Trigonal AuInI4 from first principles

This crystal was derived from CuInI4 (P-3m1; itself made from CdI2 by substitution) by replacing Cu by Au.

Quantum ESPRESSO relaxed the cell in PBE+D3(BJ), with GBRV 1.5 ultrasoft PBE pseudopotentials, cutoffs of 50 Ry for the orbitals and 400 Ry for the density, and Gaussian smearing of 0.1 eV. A copy was also relaxed with LDA (VASP).

Computing times, on virtual CPUs of a shared server
Method | k-points | One run
PBE+D3(BJ) (Quantum ESPRESSO) | 9×9×1 | 2.1 min on 8 CPUs
LDA (VASP) | 9×9×1 | not given
r2SCAN (VASP) | 9×9×1 | not given
One run is the wall time to compute the 12-atom cell from scratch, at fixed geometry with those k-points, plus any analysis of its bands, orbitals and charges, which differs between methods.

A machine-learned potential finds that this structure, once disturbed, distorts and gains at least 30 meV per atom. The density of states is a broadened average over interpolated bands, and can be 20% or more from the value at the Fermi level itself. The formation energy's elemental references include the I2 molecule.

The crystal is trigonal (P-3m1). Its primitive cell in POSCAR format:
AuInI4
1.0
-2.1065 3.6486 0
-2.1065 -3.6486 0
0 0 26.0804
Au In I
2 2 8
Direct
0 0 0
0 0 0.5
0.6667 0.3333 0.7504
0.3333 0.6667 0.2496
0 0 0.3226
0.6667 0.3333 0.4376
0 0 0.6774
0.3333 0.6667 0.5624
0.3333 0.6667 0.8238
0.6667 0.3333 0.9377
0.6667 0.3333 0.1762
0.3333 0.6667 0.0623

Property | PBE+D3(BJ) | LDA
Formation energy (eV/atom) | −0.455 | −0.513
Volume per atom (Å³) | 33.41 | 31.70
Density of states within 0.4 eV of E_F (states/eV per atom) | 0.81 | 0.75

It has no band gap in PBE+D3(BJ).